Sn2GeS2Se4 (C2/m)

The starting structure is that of SnSe2 (P-3m1), with 1/3 of the Sn replaced by Ge and 1/3 of the Se replaced by S in one ordered arrangement.

The geometry is from HSE06+D3 (VASP, 500 eV cutoff) under symmetry constraints. Values from r2SCAN+D3(BJ) (our DFT code), the machine-learned potential PET-OMat-S+D3(BJ) and r2SCAN+D3(BJ)-ATM (our DFT code) follow a separate relaxation.

Computing times, on virtual CPUs of a shared AMD EPYC server
Method | k-points | One run
HSE06+D3 (VASP) | 4×4×2 | not given
r2SCAN+D3(BJ) (our DFT code) | 7×7×3 | 95 s on 1 CPU
r2SCAN+D3(BJ)-ATM (our DFT code) | 7×7×3 | 55 s on 1 CPU
SCAN+rVV10 (VASP) | 7×7×3 | not given
HISS (our DFT code) | 4×4×2 | 55 s on 2 CPUs
PET-OMat-S+D3(BJ) | n/a | under 1 s on 1 CPU
One run is the wall time to compute the 9-atom cell from scratch, at fixed geometry with those k-points, plus any analysis of its bands, orbitals and charges, which differs between methods. Semilocal runs correct the energies, forces and stresses of HSE06+D3 (VASP) for a coarse k-mesh, and a single run's time leaves them out.

The formation energy's elemental references include the S8 molecule. HSE06+D3 (VASP): In tests on layered crystals, this functional mostly had a layer's own lattice within 1%, but put the layers 2 to 3% too far apart. The HSE06+D3 k-mesh is coarse, which can put its gap about 0.1 eV off.

The crystal is monoclinic (C2/m). Its primitive cell in extended XYZ format, in Å:
9
Lattice="7.0166 -1.8409 0.0065 7.0166 1.8409 0.0065 -2.6216 0 8.5025" pbc="T T T"
S 1.925 0 7.377
S 9.486 0 1.139
Ge -1.311 0 4.251
Se 3.915 0 4.068
Se 7.496 0 4.448
Se -1.743 0 6.771
Se 13.154 0 1.744
Sn 7.179 0 7.097
Sn 4.232 0 1.419

Sn has 3 S at 2.56 and 3 Se at 2.67 Å; Ge has 6 Se at 2.56 to 2.58 Å.

Property | HSE06+D3 | r2SCAN+D3(BJ) | PET-OMat-S+D3(BJ) | r2SCAN+D3(BJ)-ATM
Band gap (eV) | 1.15 | 0.61 | n/a | 0.63
Formation energy (eV/atom) | n/a | −0.391 | −0.350 | −0.384
Volume per atom (Å³) | 24.41 | 24.02 | 23.49 | 24.26
Bulk modulus (GPa) | n/a | n/a | 37 | n/a
Harmonic-mean hole mass (m_e) | n/a | 0.53 | n/a | 0.53
Shear modulus (GPa) | n/a | n/a | 19 | n/a

rVV10 in our DFT code disagrees on the band gap, giving 0.00 eV. LDA in the program VASP disagrees on the band gap, giving 0.31 eV.

At 0 K, rVV10 in our DFT code finds no imaginary vibration at the zone centre.